Relaxed structures: AlVO4

In AlVO4, every V atom was replaced by P, As, Nb or Ta. Each began in the structure of AlVO4, and the atoms and the lattice relaxed within its symmetry.

AlVO4 (F-43m), relaxed in PBEsol (GPAW):
{"group": "F-43m", "cell": {"a": 7.984}, "sites": [["Al", "4d", 0.25, 0.25, 0.75], ["O", "16e", 0.1228, 0.1228, 0.8772], ["V", "4a", 0, 0, 0]]}

AlVO4 (F-43m), relaxed in PBEsol+U (our DFT code):
{"group": "F-43m", "cell": {"a": 7.971}, "sites": [["Al", "4d", 0.25, 0.25, 0.75], ["O", "16e", 0.1233, 0.1233, 0.8767], ["V", "4a", 0, 0, 0]]}

AlVO4 (F-43m), relaxed in SCAN (VASP):
{"group": "F-43m", "cell": {"a": 7.954}, "sites": [["Al", "4d", 0.25, 0.25, 0.75], ["O", "16e", 0.1236, 0.1236, 0.8764], ["V", "4a", 0, 0, 0]]}

AlVO4 (F-43m), relaxed in OFR2 (VASP):
{"group": "F-43m", "cell": {"a": 7.963}, "sites": [["Al", "4d", 0.25, 0.25, 0.75], ["O", "16e", 0.1233, 0.1233, 0.8767], ["V", "4a", 0, 0, 0]]}

AlVO4 (F-43m), relaxed in PBE0-1/3 (VASP):
{"group": "F-43m", "cell": {"a": 7.901}, "sites": [["Al", "4d", 0.25, 0.25, 0.75], ["O", "16e", 0.1229, 0.1229, 0.8771], ["V", "4a", 0, 0, 0]]}

AlVO4 (F-43m), relaxed in LDA (SIESTA):
{"group": "F-43m", "cell": {"a": 7.94}, "sites": [["Al", "4d", 0.25, 0.25, 0.75], ["O", "16e", 0.123, 0.123, 0.877], ["V", "4a", 0, 0, 0]]}

AlPO4 (F-43m), unstable to distortion according to a learned potential, relaxed in PBEsol (GPAW):
{"group": "F-43m", "cell": {"a": 7.555}, "sites": [["Al", "4d", 0.25, 0.25, 0.75], ["O", "16e", 0.1172, 0.1172, 0.8828], ["P", "4a", 0, 0, 0]]}

AlPO4 (F-43m), unstable to distortion according to a learned potential, relaxed in PBEsol+U (our DFT code):
{"group": "F-43m", "cell": {"a": 7.518}, "sites": [["Al", "4d", 0.25, 0.25, 0.75], ["O", "16e", 0.1172, 0.1172, 0.8828], ["P", "4a", 0, 0, 0]]}

AlPO4 (F-43m), unstable to distortion according to a learned potential, relaxed in SCAN (VASP):
{"group": "F-43m", "cell": {"a": 7.466}, "sites": [["Al", "4d", 0.25, 0.25, 0.75], ["O", "16e", 0.117, 0.117, 0.883], ["P", "4a", 0, 0, 0]]}

AlPO4 (F-43m), unstable to distortion according to a learned potential, relaxed in OFR2 (VASP):
{"group": "F-43m", "cell": {"a": 7.508}, "sites": [["Al", "4d", 0.25, 0.25, 0.75], ["O", "16e", 0.1173, 0.1173, 0.8827], ["P", "4a", 0, 0, 0]]}

AlPO4 (F-43m), unstable to distortion according to a learned potential, relaxed in PBE0-1/3 (VASP):
{"group": "F-43m", "cell": {"a": 7.449}, "sites": [["Al", "4d", 0.25, 0.25, 0.75], ["O", "16e", 0.1168, 0.1168, 0.8832], ["P", "4a", 0, 0, 0]]}

AlAsO4 (F-43m), unstable to distortion according to a learned potential, relaxed in PBEsol (GPAW):
{"group": "F-43m", "cell": {"a": 7.893}, "sites": [["Al", "4d", 0.25, 0.25, 0.75], ["As", "4a", 0, 0, 0], ["O", "16e", 0.1227, 0.1227, 0.8773]]}

AlAsO4 (F-43m), unstable to distortion according to a learned potential, relaxed in PBEsol+U (our DFT code):
{"group": "F-43m", "cell": {"a": 7.841}, "sites": [["Al", "4d", 0.25, 0.25, 0.75], ["As", "4a", 0, 0, 0], ["O", "16e", 0.1225, 0.1225, 0.8775]]}

AlAsO4 (F-43m), unstable to distortion according to a learned potential, relaxed in SCAN (VASP):
{"group": "F-43m", "cell": {"a": 7.817}, "sites": [["Al", "4d", 0.25, 0.25, 0.75], ["As", "4a", 0, 0, 0], ["O", "16e", 0.1227, 0.1227, 0.8773]]}

AlAsO4 (F-43m), unstable to distortion according to a learned potential, relaxed in OFR2 (VASP):
{"group": "F-43m", "cell": {"a": 7.855}, "sites": [["Al", "4d", 0.25, 0.25, 0.75], ["As", "4a", 0, 0, 0], ["O", "16e", 0.123, 0.123, 0.877]]}

AlAsO4 (F-43m), unstable to distortion according to a learned potential, relaxed in PBE0-1/3 (VASP):
{"group": "F-43m", "cell": {"a": 7.787}, "sites": [["Al", "4d", 0.25, 0.25, 0.75], ["As", "4a", 0, 0, 0], ["O", "16e", 0.1224, 0.1224, 0.8776]]}

AlNbO4 (F-43m), relaxed in PBEsol+U (our DFT code):
{"group": "F-43m", "cell": {"a": 8.282}, "sites": [["Al", "4d", 0.25, 0.25, 0.75], ["Nb", "4a", 0, 0, 0], ["O", "16e", 0.1278, 0.1278, 0.8722]]}

AlNbO4 (F-43m), relaxed in SCAN (VASP):
{"group": "F-43m", "cell": {"a": 8.303}, "sites": [["Al", "4d", 0.25, 0.25, 0.75], ["Nb", "4a", 0, 0, 0], ["O", "16e", 0.1288, 0.1288, 0.8712]]}

AlNbO4 (F-43m), relaxed in OFR2 (VASP):
{"group": "F-43m", "cell": {"a": 8.279}, "sites": [["Al", "4d", 0.25, 0.25, 0.75], ["Nb", "4a", 0, 0, 0], ["O", "16e", 0.128, 0.128, 0.872]]}

AlNbO4 (F-43m), relaxed in PBE0-1/3 (VASP):
{"group": "F-43m", "cell": {"a": 8.223}, "sites": [["Al", "4d", 0.25, 0.25, 0.75], ["Nb", "4a", 0, 0, 0], ["O", "16e", 0.1278, 0.1278, 0.8722]]}

AlNbO4 (F-43m), relaxed in LDA (SIESTA):
{"group": "F-43m", "cell": {"a": 8.258}, "sites": [["Al", "4d", 0.25, 0.25, 0.75], ["Nb", "4a", 0, 0, 0], ["O", "16e", 0.128, 0.128, 0.872]]}

AlTaO4 (F-43m), relaxed in PBEsol+U (our DFT code):
{"group": "F-43m", "cell": {"a": 8.287}, "sites": [["Al", "4d", 0.25, 0.25, 0.75], ["O", "16e", 0.1281, 0.1281, 0.8719], ["Ta", "4a", 0, 0, 0]]}

AlTaO4 (F-43m), relaxed in SCAN (VASP):
{"group": "F-43m", "cell": {"a": 8.255}, "sites": [["Al", "4d", 0.25, 0.25, 0.75], ["O", "16e", 0.1282, 0.1282, 0.8718], ["Ta", "4a", 0, 0, 0]]}

AlTaO4 (F-43m), relaxed in PBE0-1/3 (VASP):
{"group": "F-43m", "cell": {"a": 8.244}, "sites": [["Al", "4d", 0.25, 0.25, 0.75], ["O", "16e", 0.1282, 0.1282, 0.8718], ["Ta", "4a", 0, 0, 0]]}

AlTaO4 (F-43m), held on the lattice of AlVO4, relaxed in PBEsol+U (our DFT code):
{"group": "F-43m", "cell": {"a": 7.971}, "sites": [["Al", "4d", 0.25, 0.25, 0.75], ["O", "16e", 0.1294, 0.1294, 0.8706], ["Ta", "4a", 0, 0, 0]]}

AlTaO4 (F-43m), held on the lattice of AlVO4, relaxed in SCAN (VASP):
{"group": "F-43m", "cell": {"a": 7.951}, "sites": [["Al", "4d", 0.25, 0.25, 0.75], ["O", "16e", 0.1295, 0.1295, 0.8705], ["Ta", "4a", 0, 0, 0]]}

AlTaO4 (F-43m), held on the lattice of AlVO4, relaxed in OFR2 (VASP):
{"group": "F-43m", "cell": {"a": 7.963}, "sites": [["Al", "4d", 0.25, 0.25, 0.75], ["O", "16e", 0.1297, 0.1297, 0.8703], ["Ta", "4a", 0, 0, 0]]}

AlTaO4 (F-43m), held on the lattice of AlVO4, relaxed in PBE0-1/3 (VASP):
{"group": "F-43m", "cell": {"a": 7.901}, "sites": [["Al", "4d", 0.25, 0.25, 0.75], ["O", "16e", 0.1297, 0.1297, 0.8703], ["Ta", "4a", 0, 0, 0]]}
